Relaxed structures: Ba7Al13

In Ba7Al13, one Ba atom in 14 (site 2 of 4) was replaced by K, Sr or La. All runs used one cell of 40 atoms, in which the atoms and the lattice relaxed.

Ba7Al13 (P-3m1), relaxed in PBEsol:
{"group": "P-3m1", "cell": {"a": 5.955, "c": 16.976}, "sites": [["Al", "2d", "1/3", "2/3", 0.65], ["Al", "2d", "1/3", "2/3", 0.9044], ["Al", "3f", 0, 0.5, 0.5], ["Al", "6i", 0.1615, 0.323, 0.7841], ["Ba", "1a", 0, 0, 0], ["Ba", "2c", 0, 0, 0.3929], ["Ba", "2d", "1/3", "2/3", 0.109], ["Ba", "2d", "1/3", "2/3", 0.322]]}

Ba7Al13 (P-3m1), relaxed in HSE06:
{"group": "P-3m1", "cell": {"a": 6.037, "c": 17.214}, "sites": [["Al", "2d", "1/3", "2/3", 0.0989], ["Al", "2d", "1/3", "2/3", 0.3455], ["Al", "3f", 0, 0.5, 0.5], ["Al", "6i", 0.1606, 0.3212, 0.2161], ["Ba", "1a", 0, 0, 0], ["Ba", "2c", 0, 0, 0.3933], ["Ba", "2d", "1/3", "2/3", 0.6784], ["Ba", "2d", "1/3", "2/3", 0.8914]]}

K substituting for Ba (site 2 of 4) in Ba7Al13 (P-3m1), 1 in 14, relaxed in PBEsol:
40
Lattice="5.9496 0 0 -2.9748 5.1525 0 -0.0001 0.0001 33.958" pbc="T T T"
Ba -2.972 5.15 0.038
Al 2.979 1.715 1.611
Ba 0.004 3.432 1.854
Al 1.442 0.828 3.652
Al 4.515 0.828 3.652
Al 2.979 3.489 3.652
Ba 0.004 3.432 5.485
Al 2.979 1.715 5.864
K -2.971 5.15 6.645
Al 2.978 0.001 8.492
Al 1.495 2.571 8.491
Al 4.463 2.572 8.492
Ba -2.972 5.15 10.277
Al 0.003 3.433 11.044
Ba 2.978 1.715 11.505
Al 0.003 1.659 13.306
Al -1.533 4.32 13.306
Al 1.539 4.32 13.306
Ba 2.978 1.715 15.131
Al 0.003 3.433 15.347
Ba -2.972 5.151 16.978
Al 2.977 1.716 18.598
Ba 0.002 3.433 18.824
Al 1.443 0.831 20.64
Al 4.51 0.83 20.64
Al 2.977 3.487 20.64
Ba 0.002 3.433 22.44
Al 2.976 1.716 22.914
Ba -2.973 5.151 23.648
Al -1.485 2.575 25.461
Al 1.488 2.575 25.462
Al 0.002 5.15 25.461
Ba -2.973 5.151 27.28
Al 0.002 3.433 28.009
Ba 2.977 1.716 28.481
Al 0.002 1.663 30.286
Al -1.531 4.318 30.286
Al 1.536 4.318 30.286
Ba 2.977 1.715 32.099
Al 0.003 3.433 32.33

Sr substituting for Ba (site 2 of 4) in Ba7Al13 (P-3m1), 1 in 14, relaxed in PBEsol:
40
Lattice="5.9424 0 0 -2.9712 5.1463 0 0 0 33.9004" pbc="T T T"
Ba 0 0 0.047
Al 2.971 1.715 1.651
Ba 0 3.431 1.871
Al 1.432 0.827 3.691
Al 4.51 0.827 3.691
Al 2.971 3.492 3.691
Ba 0 3.431 5.442
Al 2.971 1.715 5.926
Sr 0 0 6.648
Al 2.971 0.004 8.43
Al 1.489 2.571 8.43
Al 4.453 2.571 8.43
Ba 0 0 10.267
Al 0 3.431 10.994
Ba 2.971 1.715 11.465
Al 0 1.662 13.272
Al -1.532 4.315 13.272
Al 1.532 4.315 13.272
Ba 2.971 1.715 15.088
Al 0 3.431 15.314
Ba 0 0 16.946
Al 2.971 1.715 18.562
Ba 0 3.431 18.789
Al 1.44 0.832 20.606
Al 4.502 0.832 20.606
Al 2.971 3.483 20.606
Ba 0 3.431 22.41
Al 2.971 1.715 22.886
Ba 0 0 23.614
Al 2.971 0 25.433
Al -1.486 2.573 25.433
Al 1.486 2.573 25.433
Ba 0 0 27.253
Al 0 3.431 27.979
Ba 2.971 1.715 28.455
Al 0 1.663 30.259
Al -1.531 4.315 30.259
Al 1.531 4.315 30.259
Ba 2.971 1.715 32.076
Al 0 3.431 32.303

Sr substituting for Ba (site 2 of 4) in Ba7Al13 (P-3m1), 1 in 14, relaxed in r2SCAN:
40
Lattice="6.0284 0 0 -3.0142 5.2207 0 0 0 34.4408" pbc="T T T"
Ba 0 0 0.047
Al 3.014 1.74 1.748
Ba 0 3.48 1.896
Al 1.453 0.839 3.766
Al 4.575 0.839 3.766
Al 3.014 3.543 3.766
Ba 0 3.48 5.53
Al 3.014 1.74 5.993
Sr 0 0 6.754
Al 3.014 0.004 8.552
Al 1.51 2.609 8.552
Al 4.518 2.609 8.552
Ba 0 0 10.417
Al 0 3.48 11.222
Ba 3.014 1.74 11.643
Al 0 1.685 13.472
Al -1.555 4.378 13.472
Al 1.555 4.378 13.472
Ba 3.014 1.74 15.335
Al 0 3.48 15.489
Ba 0 0 17.205
Al 3.014 1.74 18.916
Ba 0 3.48 19.073
Al 1.462 0.844 20.938
Al 4.567 0.844 20.938
Al 3.014 3.533 20.938
Ba 0 3.48 22.765
Al 3.014 1.74 23.194
Ba 0 0 23.995
Al -1.505 2.611 25.839
Al 1.505 2.611 25.839
Al 0 5.219 25.839
Ba 0 0 27.685
Al 0 3.48 28.486
Ba 3.014 1.74 28.913
Al 0 1.687 30.74
Al -1.553 4.377 30.74
Al 1.553 4.377 30.74
Ba 3.014 1.74 32.605
Al 0 3.48 32.762

Sr substituting for Ba (site 2 of 4) in Ba7Al13 (P-3m1), 1 in 14, relaxed in HSE06:
40
Lattice="6.0244 0 0 -3.0122 5.2173 0 0 0 34.3734" pbc="T T T"
Ba 0 0 0.042
Al 3.012 1.739 1.735
Ba 0 3.478 1.895
Al 1.445 0.834 3.75
Al 4.58 0.834 3.75
Al 3.012 3.549 3.75
Ba 0 3.478 5.519
Al 3.012 1.739 5.954
Sr 0 0 6.738
Al 3.012 0.004 8.546
Al 1.509 2.607 8.546
Al 4.515 2.607 8.546
Ba 0 0 10.398
Al 0 3.478 11.223
Ba 3.012 1.739 11.63
Al 0 1.673 13.451
Al -1.563 4.381 13.451
Al 1.563 4.381 13.451
Ba 3.012 1.739 15.301
Al 0 3.478 15.465
Ba 0 0 17.172
Al 3.012 1.739 18.877
Ba 0 3.478 19.044
Al 1.451 0.838 20.897
Al 4.573 0.838 20.897
Al 3.012 3.542 20.897
Ba 0 3.478 22.716
Al 3.012 1.739 23.129
Ba 0 0 23.949
Al -1.505 2.609 25.787
Al 1.505 2.609 25.787
Al 0 5.216 25.787
Ba 0 0 27.628
Al 0 3.478 28.448
Ba 3.012 1.739 28.859
Al 0 1.675 30.679
Al -1.562 4.38 30.679
Al 1.562 4.38 30.679
Ba 3.012 1.739 32.531
Al 0 3.478 32.698

La substituting for Ba (site 2 of 4) in Ba7Al13 (P-3m1), 1 in 14, relaxed in PBEsol:
40
Lattice="5.9326 0 0 -2.9663 5.1377 0 0 0 33.8387" pbc="T T T"
Ba 0 0 0.074
Al 2.966 1.713 1.711
Ba 0 3.425 1.885
Al 1.42 0.82 3.739
Al 4.512 0.82 3.739
Al 2.966 3.498 3.739
Ba 0 3.425 5.401
Al 2.966 1.713 5.975
La 0 0 6.661
Al -1.477 2.572 8.351
Al 1.477 2.572 8.351
Al 0 5.131 8.351
Ba 0 0 10.213
Al 0 3.425 10.932
Ba 2.966 1.713 11.415
Al 0 1.658 13.217
Al -1.53 4.309 13.217
Al 1.53 4.309 13.217
Ba 2.966 1.713 15.033
Al 0 3.425 15.26
Ba 0 0 16.893
Al 2.966 1.713 18.511
Ba 0 3.425 18.739
Al 1.438 0.83 20.558
Al 4.494 0.83 20.558
Al 2.966 3.477 20.558
Ba 0 3.425 22.37
Al 2.966 1.713 22.842
Ba 0 0 23.566
Al 2.966 0.001 25.394
Al 1.484 2.568 25.394
Al 4.448 2.568 25.394
Ba 0 0 27.22
Al 0 3.425 27.945
Ba 2.966 1.713 28.42
Al 0 1.66 30.228
Al -1.528 4.308 30.228
Al 1.528 4.308 30.228
Ba 2.966 1.713 32.052
Al 0 3.425 32.272

La substituting for Ba (site 2 of 4) in Ba7Al13 (P-3m1), 1 in 14, relaxed in r2SCAN:
40
Lattice="6.0169 0 0 -3.0085 5.2108 0 0 0 34.3689" pbc="T T T"
Ba 0 0 0.08
Al 3.008 1.737 1.808
Ba 0 3.474 1.909
Al 1.438 0.83 3.81
Al 4.579 0.83 3.81
Al 3.008 3.55 3.81
Ba 0 3.474 5.486
Al 3.008 1.737 6.056
La 0 0 6.763
Al -1.499 2.608 8.463
Al 1.499 2.608 8.463
Al 0 5.205 8.463
Ba 0 0 10.361
Al 0 3.474 11.156
Ba 3.008 1.737 11.587
Al 0 1.68 13.415
Al -1.553 4.371 13.415
Al 1.553 4.371 13.415
Ba 3.008 1.737 15.278
Al 0 3.474 15.432
Ba 0 0 17.149
Al 3.008 1.737 18.862
Ba 0 3.474 19.019
Al 1.459 0.842 20.886
Al 4.558 0.842 20.886
Al 3.008 3.526 20.886
Ba 0 3.474 22.718
Al 3.008 1.737 23.143
Ba 0 0 23.944
Al 3.008 0 25.794
Al -1.504 2.605 25.794
Al 1.504 2.605 25.794
Ba 0 0 27.642
Al 0 3.474 28.443
Ba 3.008 1.737 28.87
Al 0 1.684 30.7
Al -1.55 4.369 30.7
Al 1.55 4.369 30.7
Ba 3.008 1.737 32.57
Al 0 3.474 32.722

La substituting for Ba (site 2 of 4) in Ba7Al13 (P-3m1), 1 in 14, relaxed in HSE06:
40
Lattice="6.0132 0 0 -3.0066 5.2076 0 0 0 34.2908" pbc="T T T"
Ba 0 0 0.077
Al 3.007 1.736 1.798
Ba 0 3.472 1.907
Al 1.432 0.827 3.798
Al 4.581 0.827 3.798
Al 3.007 3.554 3.798
Ba 0 3.472 5.465
Al 3.007 1.736 6.027
La 0 0 6.748
Al -1.496 2.608 8.442
Al 1.496 2.608 8.442
Al 0 5.199 8.442
Ba 0 0 10.346
Al 0 3.472 11.142
Ba 3.007 1.736 11.569
Al 0 1.672 13.388
Al -1.559 4.372 13.388
Al 1.559 4.372 13.388
Ba 3.007 1.736 15.238
Al 0 3.472 15.405
Ba 0 0 17.119
Al 3.007 1.736 18.817
Ba 0 3.472 18.986
Al 1.449 0.836 20.839
Al 4.565 0.836 20.839
Al 3.007 3.535 20.839
Ba 0 3.472 22.663
Al 3.007 1.736 23.071
Ba 0 0 23.892
Al 3.007 0 25.735
Al -1.503 2.604 25.735
Al 1.503 2.604 25.735
Ba 0 0 27.575
Al 0 3.472 28.396
Ba 3.007 1.736 28.807
Al 0 1.673 30.629
Al -1.558 4.371 30.629
Al 1.558 4.371 30.629
Ba 3.007 1.736 32.485
Al 0 3.472 32.649
